Crystal record: Ru5NiAl6 (P4/mmm)

Ru5NiAl6 was modelled from Ru5IrAl6 (P4/mmm; itself made from RuAl by substitution) by replacing Ir by Ni.

How was it computed?
The geometry is from PBEsol (VASP, 450 eV cutoff) under symmetry constraints. Values from the machine-learned potential PET-OMat-S follow a separate relaxation.

Computing times, on virtual CPUs of a shared server
Method | k-points | One run
PBEsol (VASP) | 10×10×2 | not given
r2SCAN (Quantum ESPRESSO) | 10×10×2 | 13 min on 12 CPUs
PET-OMat-S | n/a | under 1 s on 1 CPU
One run is the wall time to compute the 12-atom cell from scratch, at fixed geometry with those k-points, plus any analysis of its bands, orbitals and charges, which differs between methods.

The density of states is a broadened average over interpolated bands, and can be 20% or more from the value at the Fermi level itself. The properties listed below are for a state with no moment on Ni.

Where are the atoms?
data_Ru5NiAl6
_symmetry_space_group_name_H-M 'P4/mmm'
_symmetry_Int_Tables_number 123
_cell_length_a 2.973
_cell_length_b 2.973
_cell_length_c 17.603
_cell_angle_alpha 90
_cell_angle_beta 90
_cell_angle_gamma 90
loop_
_atom_site_label
_atom_site_fract_x
_atom_site_fract_y
_atom_site_fract_z
Al1 0 0 0.0849
Al2 0 0 0.254
Al3 0 0 0.4197
Ru1 0.5 0.5 0
Ru2 0.5 0.5 0.1692
Ru3 0.5 0.5 0.3394
Ni1 0.5 0.5 0.5

What does the calculation predict?
Formation energy (eV/atom): PBEsol gives −0.654, PET-OMat-S gives −0.646
Volume per atom (Å³): PBEsol gives 12.97, PET-OMat-S gives 13.34
Bulk modulus (GPa): PET-OMat-S gives 186
Density of states within 0.4 eV of E_F (states/eV per atom): PBEsol gives 0.62

It has no band gap in PBEsol, and the states at the Fermi level are mainly Ru d.

What is known of its stability?
At 0 K, PET-OMat-S finds no imaginary vibration in a supercell of 48 atoms.